Relaxed structures: W4MoN5

A uniaxial stress strained W4MoN5 along [100]. Positive strain is tensile. Indices refer to the conventional cell of the ordered crystal (Cm). On the hexagonal axes of the simpler crystal in which Mo and W aren't told apart, [100] is of the type <10-14>. The atoms and the rest of the lattice relaxed, so that the only stress is the imposed one.

W4MoN5 (Cm), -1% uniaxial strain along [100], relaxed in PBE (VASP):
{"group": "Cm", "cell": {"a": 12.482, "b": 2.877, "c": 5.797, "beta": 97.29}, "sites": [["Mo", "2a", 0.0012, 0.5, 0.5009], ["N", "2a", 0.0353, 0.5, 0.1273], ["N", "2a", 0.1372, 0, 0.5294], ["N", "2a", 0.2328, 0.5, 0.9325], ["N", "2a", 0.332, 0, 0.3343], ["N", "2a", 0.4291, 0.5, 0.7441], ["W", "2a", 0.0982, 0, 0.8936], ["W", "2a", 0.1997, 0.5, 0.2992], ["W", "2a", 0.301, 0, 0.7023], ["W", "2a", 0.4001, 0.5, 0.1031]]}

W4MoN5 (Cm), +1% uniaxial strain along [100], relaxed in PBE (VASP):
{"group": "Cm", "cell": {"a": 12.734, "b": 2.865, "c": 5.735, "beta": 96.94}, "sites": [["Mo", "2a", 0.0008, 0.5, 0.5019], ["N", "2a", 0.0353, 0.5, 0.1285], ["N", "2a", 0.1384, 0, 0.53], ["N", "2a", 0.2328, 0.5, 0.9322], ["N", "2a", 0.3312, 0, 0.3339], ["N", "2a", 0.4289, 0.5, 0.7421], ["W", "2a", 0.0981, 0, 0.893], ["W", "2a", 0.1997, 0.5, 0.299], ["W", "2a", 0.301, 0, 0.7024], ["W", "2a", 0.4003, 0.5, 0.1036]]}

W4MoN5 (Cm), +2% uniaxial strain along [100], relaxed in PBE (VASP):
{"group": "Cm", "cell": {"a": 12.86, "b": 2.861, "c": 5.703, "beta": 96.68}, "sites": [["Mo", "2a", 0.0004, 0.5, 0.5026], ["N", "2a", 0.0351, 0.5, 0.1291], ["N", "2a", 0.1392, 0, 0.5307], ["N", "2a", 0.2327, 0.5, 0.932], ["N", "2a", 0.3306, 0, 0.3335], ["N", "2a", 0.4288, 0.5, 0.7408], ["W", "2a", 0.0983, 0, 0.8928], ["W", "2a", 0.1998, 0.5, 0.299], ["W", "2a", 0.301, 0, 0.7024], ["W", "2a", 0.4007, 0.5, 0.1038]]}

W4MoN5 (Cm), +2% uniaxial strain along [100], relaxed in r2SCAN (VASP):
{"group": "Cm", "cell": {"a": 12.819, "b": 2.848, "c": 5.687, "beta": 96.85}, "sites": [["Mo", "2a", 0.4991, 0, 0.4958], ["N", "2a", 0.0722, 0, 0.2584], ["N", "2a", 0.1688, 0.5, 0.6663], ["N", "2a", 0.2678, 0, 0.068], ["N", "2a", 0.3601, 0.5, 0.4704], ["N", "2a", 0.4646, 0, 0.8708], ["W", "2a", 0.0995, 0, 0.8967], ["W", "2a", 0.1993, 0.5, 0.2975], ["W", "2a", 0.2996, 0, 0.701], ["W", "2a", 0.4023, 0.5, 0.1085]]}

W4MoN5 (Cm), +2% uniaxial strain along [100], other dimensions held, relaxed in PBE (VASP):
{"group": "Cm", "cell": {"a": 12.86, "b": 2.871, "c": 5.767, "beta": 97.25}, "sites": [["Mo", "2a", 0.0011, 0.5, 0.502], ["N", "2a", 0.0357, 0.5, 0.128], ["N", "2a", 0.1392, 0, 0.5289], ["N", "2a", 0.2326, 0.5, 0.9321], ["N", "2a", 0.3309, 0, 0.3344], ["N", "2a", 0.4279, 0.5, 0.7437], ["W", "2a", 0.0978, 0, 0.8917], ["W", "2a", 0.2001, 0.5, 0.2987], ["W", "2a", 0.3009, 0, 0.7031], ["W", "2a", 0.4005, 0.5, 0.1041]]}
